Relaxed structures: In3Ga5P6As2

One point defect at a time was put into In3Ga5P6As2: In vacancy (site 1 of 3); In vacancy (site 2 of 3). The perfect cell has 48 atoms. Its lattice was held, and the atoms relaxed.

In3Ga5P6As2 (R3m), relaxed in r2SCAN:
{"group": "R3m", "cell": {"a": 4.007, "c": 79.049}, "sites": [["As", "3a", 0, 0, 0.2159], ["As", "3a", 0, 0, 0.7238], ["Ga", "3a", 0, 0, 0.1271], ["Ga", "3a", 0, 0, 0.247], ["Ga", "3a", 0, 0, 0.4997], ["Ga", "3a", 0, 0, 0.7547], ["Ga", "3a", 0, 0, 0.8722], ["In", "3a", 0, 0, 0.377], ["In", "3a", 0, 0, 0.6219], ["In", "3a", 0, 0, 0.9995], ["P", "3a", 0, 0, 0.0972], ["P", "3a", 0, 0, 0.3449], ["P", "3a", 0, 0, 0.4698], ["P", "3a", 0, 0, 0.5895], ["P", "3a", 0, 0, 0.8423], ["P", "3a", 0, 0, 0.9673]]}

In3Ga5P6As2 (R3m), relaxed in r2SCAN+rVV10:
{"group": "R3m", "cell": {"a": 3.993, "c": 78.807}, "sites": [["As", "3a", 0, 0, 0.2159], ["As", "3a", 0, 0, 0.7239], ["Ga", "3a", 0, 0, 0.1272], ["Ga", "3a", 0, 0, 0.2469], ["Ga", "3a", 0, 0, 0.4997], ["Ga", "3a", 0, 0, 0.7547], ["Ga", "3a", 0, 0, 0.8722], ["In", "3a", 0, 0, 0.377], ["In", "3a", 0, 0, 0.6218], ["In", "3a", 0, 0, 0.9995], ["P", "3a", 0, 0, 0.0972], ["P", "3a", 0, 0, 0.3449], ["P", "3a", 0, 0, 0.4698], ["P", "3a", 0, 0, 0.5895], ["P", "3a", 0, 0, 0.8423], ["P", "3a", 0, 0, 0.9673]]}

A neutral In vacancy (site 1 of 3) in In3Ga5P6As2 (R3m), 48-atom cell, relaxed in r2SCAN:
47
Lattice="0 6.9411 0 6.0112 3.4706 0 -2.0037 -1.1569 -26.3495" pbc="T T T"
P 4.007 2.313 -24.09
P 0 2.313 -23.801
P 2.003 5.784 -23.801
In 2.096 1.21 -22.907
In 4.007 4.521 -22.907
In -0.093 4.681 -22.907
P 2.006 1.158 -20.312
P -0.005 4.629 -20.312
P 4.007 4.623 -20.312
Ga -0.002 -0.001 -19.584
Ga 2.003 3.47 -19.585
Ga 4.006 6.941 -19.585
As 0.001 0.001 -17.106
As 2.001 3.471 -17.106
As 4.007 6.938 -17.106
Ga -0.001 2.313 -16.278
Ga 4.006 2.313 -16.283
Ga 2.003 5.784 -16.278
P -0.001 2.314 -13.9
P 4.007 2.313 -13.903
P 2.003 5.784 -13.9
Ga 2.003 1.156 -13.16
Ga -0.001 4.628 -13.16
Ga 4.007 4.626 -13.16
P 2.003 1.156 -10.78
P -0.001 4.628 -10.78
P 4.008 4.627 -10.78
Ga 0 0 -10.031
Ga 2.003 3.47 -10.039
Ga 4.007 6.941 -10.039
P 0 0 -7.651
P 2.004 3.471 -7.662
P 4.008 6.941 -7.662
Ga 0 2.32 -6.912
Ga 4.002 2.311 -6.913
Ga 2.009 5.781 -6.912
As 0.001 2.314 -4.461
As 4.009 2.315 -4.461
As 2.005 5.785 -4.461
In 2 1.155 -3.264
In 0.001 4.633 -3.264
In 4.013 4.625 -3.264
P 1.726 0.996 -0.772
P 4.29 4.466 -0.772
P 0.002 4.952 -0.772
In 2.006 3.472 -0.025
In 4.01 6.942 -0.025

A neutral In vacancy (site 1 of 3) in In3Ga5P6As2 (R3m), 48-atom cell, relaxed in PBEsol:
47
Lattice="0 6.9192 0 5.9922 3.4596 0 -1.9974 -1.1532 -26.262" pbc="T T T"
P 3.994 2.306 -24.123
P -0.001 2.306 -23.737
P 1.996 5.766 -23.737
In 2.108 1.217 -22.864
In 3.994 4.484 -22.865
In -0.112 4.676 -22.865
P 2.002 1.156 -20.278
P -0.009 4.616 -20.279
P 3.993 4.604 -20.279
Ga -0.001 -0.001 -19.549
Ga 1.995 3.459 -19.549
Ga 3.993 6.917 -19.549
As 0.002 0.001 -17.07
As 1.993 3.461 -17.07
As 3.993 6.915 -17.07
Ga -0.001 2.306 -16.233
Ga 3.993 2.305 -16.241
Ga 1.996 5.765 -16.233
P -0.001 2.307 -13.856
P 3.994 2.306 -13.861
P 1.997 5.765 -13.856
Ga 1.997 1.153 -13.117
Ga -0.001 4.614 -13.117
Ga 3.995 4.611 -13.117
P 1.997 1.153 -10.738
P 0 4.614 -10.738
P 3.996 4.612 -10.738
Ga 0 0 -9.986
Ga 1.997 3.46 -9.998
Ga 3.995 6.919 -9.998
P 0.001 0 -7.604
P 1.998 3.46 -7.622
P 3.995 6.919 -7.622
Ga 0.001 2.316 -6.87
Ga 3.988 2.302 -6.87
Ga 2.006 5.762 -6.87
As 0.002 2.315 -4.414
As 3.991 2.304 -4.414
As 2.006 5.763 -4.414
In 1.986 1.147 -3.201
In 0.002 4.628 -3.2
In 4.009 4.606 -3.2
P 1.655 0.955 -0.715
P 4.343 4.415 -0.715
P 0.003 5.013 -0.715
In 2 3.461 -0.042
In 3.997 6.921 -0.042

A neutral In vacancy (site 1 of 3) in In3Ga5P6As2 (R3m), 48-atom cell, relaxed in r2SCAN+rVV10:
47
Lattice="0 6.9164 0 5.9898 3.4582 0 -1.9966 -1.1527 -26.269" pbc="T T T"
P 3.994 2.306 -24.055
P 0.001 2.306 -23.731
P 1.997 5.764 -23.731
In 2.098 1.211 -22.842
In 3.994 4.495 -22.843
In -0.1 4.669 -22.843
P 2.001 1.155 -20.256
P -0.005 4.613 -20.256
P 3.993 4.605 -20.256
Ga -0.001 0 -19.53
Ga 1.996 3.458 -19.53
Ga 3.993 6.916 -19.53
As 0.002 0.001 -17.058
As 1.993 3.459 -17.059
As 3.992 6.913 -17.059
Ga -0.001 2.305 -16.231
Ga 3.992 2.305 -16.237
Ga 1.996 5.763 -16.231
P -0.001 2.305 -13.858
P 3.992 2.305 -13.862
P 1.996 5.763 -13.858
Ga 1.996 1.152 -13.121
Ga -0.001 4.612 -13.121
Ga 3.993 4.61 -13.121
P 1.995 1.152 -10.746
P -0.001 4.612 -10.746
P 3.993 4.61 -10.746
Ga -0.001 0 -9.998
Ga 1.996 3.458 -10.008
Ga 3.993 6.916 -10.008
P 0 0 -7.622
P 1.996 3.458 -7.635
P 3.993 6.916 -7.635
Ga 0 2.313 -6.887
Ga 3.987 2.302 -6.888
Ga 2.003 5.76 -6.887
As 0.001 2.308 -4.442
As 3.993 2.305 -4.442
As 1.999 5.763 -4.442
In 1.991 1.149 -3.24
In 0.001 4.619 -3.24
In 4 4.608 -3.24
P 1.698 0.98 -0.754
P 4.297 4.438 -0.754
P 0.002 4.96 -0.754
In 1.999 3.459 -0.028
In 3.995 6.918 -0.028

A neutral In vacancy (site 2 of 3) in In3Ga5P6As2 (R3m), 48-atom cell, spin-polarized, relaxed in r2SCAN:
47
Lattice="0 6.9411 0 6.0112 3.4706 0 -2.0037 -1.1569 -26.3495" pbc="T T T"
In -0.017 2.304 -26.177
In 4.008 2.333 -26.177
In 2.02 5.775 -26.177
P -0.283 2.15 -23.666
P 4.009 2.638 -23.667
P 2.285 5.623 -23.667
In 2.003 1.158 -22.945
In 0 4.626 -22.945
P 2.004 1.157 -20.343
P 0 4.627 -20.343
P 4.008 4.627 -20.187
Ga 1.98 3.457 -19.607
Ga 0.025 6.927 -19.607
Ga 4.008 6.969 -19.607
As -0.001 0.001 -17.124
As 2.005 3.471 -17.124
As 4.008 6.94 -17.124
Ga -0.002 2.313 -16.298
Ga 4.008 2.316 -16.298
Ga 2.006 5.783 -16.298
P 0 2.314 -13.922
P 4.008 2.313 -13.922
P 2.003 5.785 -13.922
Ga 2.004 1.157 -13.182
Ga 0 4.628 -13.182
Ga 4.007 4.627 -13.182
P 2.004 1.157 -10.804
P 0 4.628 -10.804
P 4.007 4.627 -10.804
Ga 0 0.001 -10.062
Ga 2.002 3.47 -10.062
Ga 4.009 6.941 -10.062
P 0 0.002 -7.684
P 2.002 3.47 -7.683
P 4.009 6.94 -7.684
Ga 0 2.314 -6.937
Ga 4.007 2.314 -6.949
Ga 2.004 5.784 -6.949
As 0 2.314 -4.48
As 4.007 2.314 -4.501
As 2.004 5.784 -4.501
In 0 4.637 -3.373
In 3.999 4.623 -3.372
In 2.012 8.093 -3.373
P 0 4.64 -0.854
P 3.997 4.621 -0.853
P 2.014 8.092 -0.854

A neutral In vacancy (site 2 of 3) in In3Ga5P6As2 (R3m), 48-atom cell, spin-polarized, relaxed in PBEsol (doubtful):
47
Lattice="0 6.9192 0 5.9922 3.4596 0 -1.9974 -1.1532 -26.262" pbc="T T T"
In -0.02 2.295 -26.031
In 3.995 2.331 -26.031
In 2.019 5.754 -26.031
P -0.345 2.107 -23.526
P 3.996 2.711 -23.525
P 2.348 5.565 -23.525
In 0.001 4.614 -22.846
In 1.999 8.073 -22.846
P 3.994 4.612 -20.398
P 1.997 1.153 -20.263
P -0.001 4.612 -20.263
Ga -0.042 0.023 -19.606
Ga 2.038 3.483 -19.606
Ga 3.994 6.871 -19.606
As -0.006 0.003 -17.107
As 2.002 3.462 -17.107
As 3.994 6.913 -17.107
Ga -0.002 2.305 -16.282
Ga 3.994 2.307 -16.283
Ga 1.998 5.765 -16.283
P 0.001 2.307 -13.896
P 1.995 5.767 -13.897
P 3.994 9.223 -13.897
Ga 1.997 1.153 -13.159
Ga -0.001 4.613 -13.159
Ga 3.994 4.612 -13.162
P 0 4.613 -10.774
P 3.994 4.612 -10.776
P 1.998 8.072 -10.774
Ga 0 0.001 -10.033
Ga 1.996 3.459 -10.033
Ga 3.996 6.918 -10.033
P 0 0.002 -7.65
P 1.996 3.459 -7.65
P 3.997 6.918 -7.65
Ga 0 2.306 -6.899
Ga 3.995 2.306 -6.916
Ga 1.997 5.766 -6.916
As 3.995 2.307 -4.461
As 1.998 5.766 -4.461
As 0.001 2.307 -4.435
In 0 4.625 -3.313
In 3.985 4.607 -3.314
In 2.008 8.066 -3.313
P 0.001 4.63 -0.801
P 3.981 4.605 -0.801
P 2.013 8.064 -0.801

A neutral In vacancy (site 2 of 3) in In3Ga5P6As2 (R3m), 48-atom cell, spin-polarized, relaxed in r2SCAN+rVV10:
47
Lattice="0 6.9164 0 5.9898 3.4582 0 -1.9966 -1.1527 -26.269" pbc="T T T"
In -0.02 2.294 -26.08
In 3.993 2.327 -26.08
In 2.016 5.753 -26.08
P -0.306 2.129 -23.575
P 3.994 2.656 -23.576
P 2.301 5.59 -23.576
In 1.996 1.154 -22.875
In 0 4.61 -22.875
P 1.997 1.153 -20.283
P 0 4.611 -20.283
P 3.993 4.611 -20.164
Ga 1.978 3.447 -19.558
Ga 0.019 6.906 -19.559
Ga 3.993 6.938 -19.559
As -0.002 0.001 -17.082
As 1.999 3.46 -17.081
As 3.993 6.914 -17.082
Ga -0.001 2.305 -16.257
Ga 3.993 2.307 -16.257
Ga 1.998 5.763 -16.257
P 0.001 2.306 -13.885
P 1.996 5.764 -13.886
P 3.993 9.221 -13.886
Ga 1.997 1.153 -13.147
Ga 0 4.611 -13.147
Ga 3.993 4.611 -13.148
P 0 4.612 -10.773
P 3.992 4.61 -10.774
P 1.997 8.069 -10.773
Ga 0 0.001 -10.033
Ga 1.995 3.457 -10.033
Ga 3.995 6.916 -10.033
P 0 0.002 -7.659
P 1.995 3.457 -7.659
P 3.995 6.915 -7.659
Ga 0 2.305 -6.912
Ga 3.993 2.306 -6.928
Ga 1.997 5.764 -6.928
As 0 2.305 -4.462
As 3.993 2.306 -4.486
As 1.997 5.764 -4.486
In 0 4.622 -3.353
In 3.984 4.605 -3.352
In 2.006 8.064 -3.353
P 0 4.626 -0.841
P 3.98 4.603 -0.841
P 2.009 8.062 -0.841
